Relaxed structures: Ga7AlSe5S3

Biaxial strain was applied to Ga7AlSe5S3 in the (0001) plane. Positive strain is tensile. Indices refer to the conventional cell of the ordered crystal (P3m1). The atoms and the rest of the lattice relaxed, so that the only stress is the imposed one.

Ga7AlSe5S3 (P3m1), relaxed in HSE06+D3 (VASP):
{"group": "P3m1", "cell": {"a": 3.693, "c": 32.539}, "sites": [["Al", "1a", 0, 0, 0.7168], ["Ga", "1a", 0, 0, 0.7938], ["Ga", "1b", "1/3", "2/3", 0.0349], ["Ga", "1b", "1/3", "2/3", 0.4625], ["Ga", "1b", "1/3", "2/3", 0.5377], ["Ga", "1b", "1/3", "2/3", 0.9595], ["Ga", "1c", "2/3", "1/3", 0.2143], ["Ga", "1c", "2/3", "1/3", 0.2897], ["S", "1a", 0, 0, 0.9285], ["S", "1b", "1/3", "2/3", 0.321], ["S", "1b", "1/3", "2/3", 0.8253], ["Se", "1a", 0, 0, 0.0714], ["Se", "1b", "1/3", "2/3", 0.178], ["Se", "1b", "1/3", "2/3", 0.6813], ["Se", "1c", "2/3", "1/3", 0.4261], ["Se", "1c", "2/3", "1/3", 0.5741]]}

Ga7AlSe5S3 (P3m1), relaxed in rev-vdW-DF2 (Quantum ESPRESSO):
{"group": "P3m1", "cell": {"a": 3.717, "c": 31.753}, "sites": [["Al", "1a", 0, 0, 0.7164], ["Ga", "1a", 0, 0, 0.7951], ["Ga", "1b", "1/3", "2/3", 0.0356], ["Ga", "1b", "1/3", "2/3", 0.4615], ["Ga", "1b", "1/3", "2/3", 0.5384], ["Ga", "1b", "1/3", "2/3", 0.9584], ["Ga", "1c", "2/3", "1/3", 0.2133], ["Ga", "1c", "2/3", "1/3", 0.2904], ["S", "1a", 0, 0, 0.9258], ["S", "1b", "1/3", "2/3", 0.3233], ["S", "1b", "1/3", "2/3", 0.8283], ["Se", "1a", 0, 0, 0.0738], ["Se", "1b", "1/3", "2/3", 0.1753], ["Se", "1b", "1/3", "2/3", 0.6793], ["Se", "1c", "2/3", "1/3", 0.4235], ["Se", "1c", "2/3", "1/3", 0.5767]]}

Ga7AlSe5S3 (P3m1), relaxed in r2SCAN+D3(BJ) (VASP):
{"group": "P3m1", "cell": {"a": 3.687, "c": 31.76}, "sites": [["Al", "1a", 0, 0, 0.7169], ["Ga", "1a", 0, 0, 0.7952], ["Ga", "1b", "1/3", "2/3", 0.035], ["Ga", "1b", "1/3", "2/3", 0.4618], ["Ga", "1b", "1/3", "2/3", 0.5382], ["Ga", "1b", "1/3", "2/3", 0.9584], ["Ga", "1c", "2/3", "1/3", 0.2135], ["Ga", "1c", "2/3", "1/3", 0.2901], ["S", "1a", 0, 0, 0.9265], ["S", "1b", "1/3", "2/3", 0.3223], ["S", "1b", "1/3", "2/3", 0.8277], ["Se", "1a", 0, 0, 0.0725], ["Se", "1b", "1/3", "2/3", 0.1762], ["Se", "1b", "1/3", "2/3", 0.6805], ["Se", "1c", "2/3", "1/3", 0.4245], ["Se", "1c", "2/3", "1/3", 0.5757]]}

Ga7AlSe5S3 (P3m1), +0.75% biaxial strain in the (0001) plane, relaxed in HSE06+D3 (VASP):
{"group": "P3m1", "cell": {"a": 3.72, "c": 32.415}, "sites": [["Al", "1a", 0, 0, 0.7167], ["Ga", "1a", 0, 0, 0.7939], ["Ga", "1b", "1/3", "2/3", 0.0349], ["Ga", "1b", "1/3", "2/3", 0.4624], ["Ga", "1b", "1/3", "2/3", 0.538], ["Ga", "1b", "1/3", "2/3", 0.9592], ["Ga", "1c", "2/3", "1/3", 0.2142], ["Ga", "1c", "2/3", "1/3", 0.2899], ["S", "1a", 0, 0, 0.9284], ["S", "1b", "1/3", "2/3", 0.3209], ["S", "1b", "1/3", "2/3", 0.8251], ["Se", "1a", 0, 0, 0.0711], ["Se", "1b", "1/3", "2/3", 0.1782], ["Se", "1b", "1/3", "2/3", 0.6815], ["Se", "1c", "2/3", "1/3", 0.4264], ["Se", "1c", "2/3", "1/3", 0.5742]]}

Ga7AlSe5S3 (P3m1), +0.75% biaxial strain in the (0001) plane, relaxed in rev-vdW-DF2 (Quantum ESPRESSO):
{"group": "P3m1", "cell": {"a": 3.745, "c": 31.616}, "sites": [["Al", "1a", 0, 0, 0.7162], ["Ga", "1a", 0, 0, 0.7953], ["Ga", "1b", "1/3", "2/3", 0.0358], ["Ga", "1b", "1/3", "2/3", 0.4613], ["Ga", "1b", "1/3", "2/3", 0.5386], ["Ga", "1b", "1/3", "2/3", 0.9583], ["Ga", "1c", "2/3", "1/3", 0.2131], ["Ga", "1c", "2/3", "1/3", 0.2906], ["S", "1a", 0, 0, 0.926], ["S", "1b", "1/3", "2/3", 0.3232], ["S", "1b", "1/3", "2/3", 0.8282], ["Se", "1a", 0, 0, 0.0738], ["Se", "1b", "1/3", "2/3", 0.1753], ["Se", "1b", "1/3", "2/3", 0.6794], ["Se", "1c", "2/3", "1/3", 0.4235], ["Se", "1c", "2/3", "1/3", 0.5766]]}

Ga7AlSe5S3 (P3m1), +0.75% biaxial strain in the (0001) plane, relaxed in r2SCAN+D3(BJ) (VASP):
{"group": "P3m1", "cell": {"a": 3.714, "c": 31.632}, "sites": [["Al", "1a", 0, 0, 0.7164], ["Ga", "1a", 0, 0, 0.795], ["Ga", "1b", "1/3", "2/3", 0.0354], ["Ga", "1b", "1/3", "2/3", 0.4616], ["Ga", "1b", "1/3", "2/3", 0.5383], ["Ga", "1b", "1/3", "2/3", 0.9584], ["Ga", "1c", "2/3", "1/3", 0.2135], ["Ga", "1c", "2/3", "1/3", 0.2905], ["S", "1a", 0, 0, 0.9268], ["S", "1b", "1/3", "2/3", 0.3224], ["S", "1b", "1/3", "2/3", 0.8272], ["Se", "1a", 0, 0, 0.0726], ["Se", "1b", "1/3", "2/3", 0.1765], ["Se", "1b", "1/3", "2/3", 0.6803], ["Se", "1c", "2/3", "1/3", 0.4246], ["Se", "1c", "2/3", "1/3", 0.5756]]}

Ga7AlSe5S3 (P3m1), +1.5% biaxial strain in the (0001) plane, relaxed in HSE06+D3 (VASP):
{"group": "P3m1", "cell": {"a": 3.747, "c": 32.19}, "sites": [["Al", "1a", 0, 0, 0.7165], ["Ga", "1a", 0, 0, 0.7942], ["Ga", "1b", "1/3", "2/3", 0.035], ["Ga", "1b", "1/3", "2/3", 0.4624], ["Ga", "1b", "1/3", "2/3", 0.5385], ["Ga", "1b", "1/3", "2/3", 0.9588], ["Ga", "1c", "2/3", "1/3", 0.2137], ["Ga", "1c", "2/3", "1/3", 0.29], ["S", "1a", 0, 0, 0.9282], ["S", "1b", "1/3", "2/3", 0.3208], ["S", "1b", "1/3", "2/3", 0.8253], ["Se", "1a", 0, 0, 0.0711], ["Se", "1b", "1/3", "2/3", 0.1778], ["Se", "1b", "1/3", "2/3", 0.6815], ["Se", "1c", "2/3", "1/3", 0.4265], ["Se", "1c", "2/3", "1/3", 0.5746]]}

Ga7AlSe5S3 (P3m1), +1.5% biaxial strain in the (0001) plane, relaxed in rev-vdW-DF2 (Quantum ESPRESSO):
{"group": "P3m1", "cell": {"a": 3.773, "c": 31.475}, "sites": [["Al", "1a", 0, 0, 0.7161], ["Ga", "1a", 0, 0, 0.7955], ["Ga", "1b", "1/3", "2/3", 0.036], ["Ga", "1b", "1/3", "2/3", 0.4611], ["Ga", "1b", "1/3", "2/3", 0.5388], ["Ga", "1b", "1/3", "2/3", 0.9581], ["Ga", "1c", "2/3", "1/3", 0.2129], ["Ga", "1c", "2/3", "1/3", 0.2907], ["S", "1a", 0, 0, 0.9261], ["S", "1b", "1/3", "2/3", 0.3231], ["S", "1b", "1/3", "2/3", 0.8281], ["Se", "1a", 0, 0, 0.0738], ["Se", "1b", "1/3", "2/3", 0.1753], ["Se", "1b", "1/3", "2/3", 0.6795], ["Se", "1c", "2/3", "1/3", 0.4235], ["Se", "1c", "2/3", "1/3", 0.5766]]}

Ga7AlSe5S3 (P3m1), +1.5% biaxial strain in the (0001) plane, relaxed in r2SCAN+D3(BJ) (VASP):
{"group": "P3m1", "cell": {"a": 3.742, "c": 31.487}, "sites": [["Al", "1a", 0, 0, 0.7164], ["Ga", "1a", 0, 0, 0.7954], ["Ga", "1b", "1/3", "2/3", 0.0354], ["Ga", "1b", "1/3", "2/3", 0.4614], ["Ga", "1b", "1/3", "2/3", 0.5385], ["Ga", "1b", "1/3", "2/3", 0.9581], ["Ga", "1c", "2/3", "1/3", 0.2133], ["Ga", "1c", "2/3", "1/3", 0.2907], ["S", "1a", 0, 0, 0.9267], ["S", "1b", "1/3", "2/3", 0.3223], ["S", "1b", "1/3", "2/3", 0.8273], ["Se", "1a", 0, 0, 0.0724], ["Se", "1b", "1/3", "2/3", 0.1765], ["Se", "1b", "1/3", "2/3", 0.6805], ["Se", "1c", "2/3", "1/3", 0.4246], ["Se", "1c", "2/3", "1/3", 0.5755]]}

Ga7AlSe5S3 (P3m1), +2.25% biaxial strain in the (0001) plane, relaxed in HSE06+D3 (VASP):
{"group": "P3m1", "cell": {"a": 3.775, "c": 31.982}, "sites": [["Al", "1a", 0, 0, 0.7171], ["Ga", "1a", 0, 0, 0.7953], ["Ga", "1b", "1/3", "2/3", 0.0353], ["Ga", "1b", "1/3", "2/3", 0.4616], ["Ga", "1b", "1/3", "2/3", 0.5382], ["Ga", "1b", "1/3", "2/3", 0.9586], ["Ga", "1c", "2/3", "1/3", 0.2132], ["Ga", "1c", "2/3", "1/3", 0.2899], ["S", "1a", 0, 0, 0.9283], ["S", "1b", "1/3", "2/3", 0.3205], ["S", "1b", "1/3", "2/3", 0.8261], ["Se", "1a", 0, 0, 0.0712], ["Se", "1b", "1/3", "2/3", 0.1775], ["Se", "1b", "1/3", "2/3", 0.6822], ["Se", "1c", "2/3", "1/3", 0.4259], ["Se", "1c", "2/3", "1/3", 0.5741]]}

Ga7AlSe5S3 (P3m1), +2.25% biaxial strain in the (0001) plane, relaxed in rev-vdW-DF2 (Quantum ESPRESSO):
{"group": "P3m1", "cell": {"a": 3.8, "c": 31.323}, "sites": [["Al", "1a", 0, 0, 0.7162], ["Ga", "1a", 0, 0, 0.796], ["Ga", "1b", "1/3", "2/3", 0.0362], ["Ga", "1b", "1/3", "2/3", 0.4609], ["Ga", "1b", "1/3", "2/3", 0.539], ["Ga", "1b", "1/3", "2/3", 0.958], ["Ga", "1c", "2/3", "1/3", 0.2122], ["Ga", "1c", "2/3", "1/3", 0.2905], ["S", "1a", 0, 0, 0.9262], ["S", "1b", "1/3", "2/3", 0.3226], ["S", "1b", "1/3", "2/3", 0.8284], ["Se", "1a", 0, 0, 0.0738], ["Se", "1b", "1/3", "2/3", 0.175], ["Se", "1b", "1/3", "2/3", 0.6799], ["Se", "1c", "2/3", "1/3", 0.4235], ["Se", "1c", "2/3", "1/3", 0.5766]]}

Ga7AlSe5S3 (P3m1), +2.25% biaxial strain in the (0001) plane, relaxed in r2SCAN+D3(BJ) (VASP):
{"group": "P3m1", "cell": {"a": 3.769, "c": 31.348}, "sites": [["Al", "1a", 0, 0, 0.7161], ["Ga", "1a", 0, 0, 0.7954], ["Ga", "1b", "1/3", "2/3", 0.0358], ["Ga", "1b", "1/3", "2/3", 0.4612], ["Ga", "1b", "1/3", "2/3", 0.5386], ["Ga", "1b", "1/3", "2/3", 0.9581], ["Ga", "1c", "2/3", "1/3", 0.2131], ["Ga", "1c", "2/3", "1/3", 0.2908], ["S", "1a", 0, 0, 0.927], ["S", "1b", "1/3", "2/3", 0.3221], ["S", "1b", "1/3", "2/3", 0.8271], ["Se", "1a", 0, 0, 0.0725], ["Se", "1b", "1/3", "2/3", 0.1766], ["Se", "1b", "1/3", "2/3", 0.6805], ["Se", "1c", "2/3", "1/3", 0.4247], ["Se", "1c", "2/3", "1/3", 0.5754]]}

Ga7AlSe5S3 (P3m1), +2.25% biaxial strain in the (0001) plane, other dimensions held, relaxed in HSE06+D3 (VASP):
{"group": "P3m1", "cell": {"a": 3.775, "c": 32.485}, "sites": [["Al", "1a", 0, 0, 0.7176], ["Ga", "1a", 0, 0, 0.7947], ["Ga", "1b", "1/3", "2/3", 0.0347], ["Ga", "1b", "1/3", "2/3", 0.4623], ["Ga", "1b", "1/3", "2/3", 0.5379], ["Ga", "1b", "1/3", "2/3", 0.959], ["Ga", "1c", "2/3", "1/3", 0.2136], ["Ga", "1c", "2/3", "1/3", 0.2893], ["S", "1a", 0, 0, 0.9292], ["S", "1b", "1/3", "2/3", 0.3195], ["S", "1b", "1/3", "2/3", 0.8251], ["Se", "1a", 0, 0, 0.07], ["Se", "1b", "1/3", "2/3", 0.1784], ["Se", "1b", "1/3", "2/3", 0.6833], ["Se", "1c", "2/3", "1/3", 0.4271], ["Se", "1c", "2/3", "1/3", 0.5733]]}

Ga7AlSe5S3 (P3m1), +2.25% biaxial strain in the (0001) plane, other dimensions held, relaxed in rev-vdW-DF2 (Quantum ESPRESSO):
{"group": "P3m1", "cell": {"a": 3.8, "c": 31.754}, "sites": [["Al", "1a", 0, 0, 0.7163], ["Ga", "1a", 0, 0, 0.7952], ["Ga", "1b", "1/3", "2/3", 0.0354], ["Ga", "1b", "1/3", "2/3", 0.4613], ["Ga", "1b", "1/3", "2/3", 0.5385], ["Ga", "1b", "1/3", "2/3", 0.958], ["Ga", "1c", "2/3", "1/3", 0.2134], ["Ga", "1c", "2/3", "1/3", 0.2908], ["S", "1a", 0, 0, 0.9266], ["S", "1b", "1/3", "2/3", 0.3225], ["S", "1b", "1/3", "2/3", 0.8273], ["Se", "1a", 0, 0, 0.0726], ["Se", "1b", "1/3", "2/3", 0.1765], ["Se", "1b", "1/3", "2/3", 0.6804], ["Se", "1c", "2/3", "1/3", 0.4244], ["Se", "1c", "2/3", "1/3", 0.5757]]}

Ga7AlSe5S3 (P3m1), +2.25% biaxial strain in the (0001) plane, other dimensions held, relaxed in r2SCAN+D3(BJ) (VASP):
{"group": "P3m1", "cell": {"a": 3.769, "c": 31.763}, "sites": [["Al", "1a", 0, 0, 0.7166], ["Ga", "1a", 0, 0, 0.7951], ["Ga", "1b", "1/3", "2/3", 0.0353], ["Ga", "1b", "1/3", "2/3", 0.4616], ["Ga", "1b", "1/3", "2/3", 0.5382], ["Ga", "1b", "1/3", "2/3", 0.9584], ["Ga", "1c", "2/3", "1/3", 0.2135], ["Ga", "1c", "2/3", "1/3", 0.2904], ["S", "1a", 0, 0, 0.9276], ["S", "1b", "1/3", "2/3", 0.3214], ["S", "1b", "1/3", "2/3", 0.8264], ["Se", "1a", 0, 0, 0.0716], ["Se", "1b", "1/3", "2/3", 0.1774], ["Se", "1b", "1/3", "2/3", 0.6814], ["Se", "1c", "2/3", "1/3", 0.4254], ["Se", "1c", "2/3", "1/3", 0.5746]]}
